Trigonal Mo3S4Te2 from first principles

Mo3S4Te2 was built from Hf3S4Te2 (P-3m1; itself made from HfS2 by substitution) by replacing Hf by Ti, then replacing Ti by Mo.

Structure relaxed by r2SCAN+rVV10 in the program VASP. Also run on that structure: the hybrid HSE06 (VASP) and LDA (GPAW). Relaxed separately: rev-vdW-DF2 (VASP).

Computing times, on virtual CPUs of a shared Intel Xeon server
Method | k-points | One run
r2SCAN+rVV10 (VASP) | 10×10×2 | not given
rev-vdW-DF2 (VASP) | 10×10×2 | not given
LDA (GPAW) | 10×10×2 | 1.7 min on 2 CPUs
TPSS (VASP) | 10×10×2 | not given
mBEEF (VASP) | 10×10×2 | not given
HSE06 (VASP) | 10×10×2 | not given
One run is the wall time to compute the 9-atom cell from scratch, at fixed geometry with those k-points, plus any analysis of its bands, orbitals and charges, which differs between methods. HSE06 (VASP) takes its exact exchange from every second k-point along each axis.

A machine-learned potential finds that this structure, once disturbed, distorts and gains at least 84 meV per atom. The formation energy's elemental references include the S8 molecule. HSE06 tends to make a metal's bands too wide and its moments too large, so a GGA is often nearer to measurement. The density of states is a broadened average over interpolated bands, and can be 20% or more from the value at the Fermi level itself.

The crystal is trigonal (P-3m1). Its primitive cell in POSCAR format:
Mo3S4Te2
1.0
-1.6537 2.8644 0
-1.6537 -2.8644 0
0 0 19.3136
S Te Mo
4 2 3
Direct
0.6667 0.3333 0.0733
0.3333 0.6667 0.9267
0.6667 0.3333 0.4221
0.3333 0.6667 0.5779
0.3333 0.6667 0.2519
0.6667 0.3333 0.7481
0 0 0.8516
0 0 0.1484
0 0 0.5

Property | Method and value
Formation energy (eV/atom) | r2SCAN+rVV10 gives −0.541, rev-vdW-DF2 gives −0.534
Volume per atom (Å³) | r2SCAN+rVV10 gives 20.33, rev-vdW-DF2 gives 20.03
Density of states at E_F (states/eV per atom) | r2SCAN+rVV10 gives 0.29, HSE06 gives 0.16, rev-vdW-DF2 gives 0.37, LDA gives 0.36

It has no band gap in r2SCAN+rVV10, and the states at the Fermi level are mainly Mo d and S p. It has none in HSE06 either.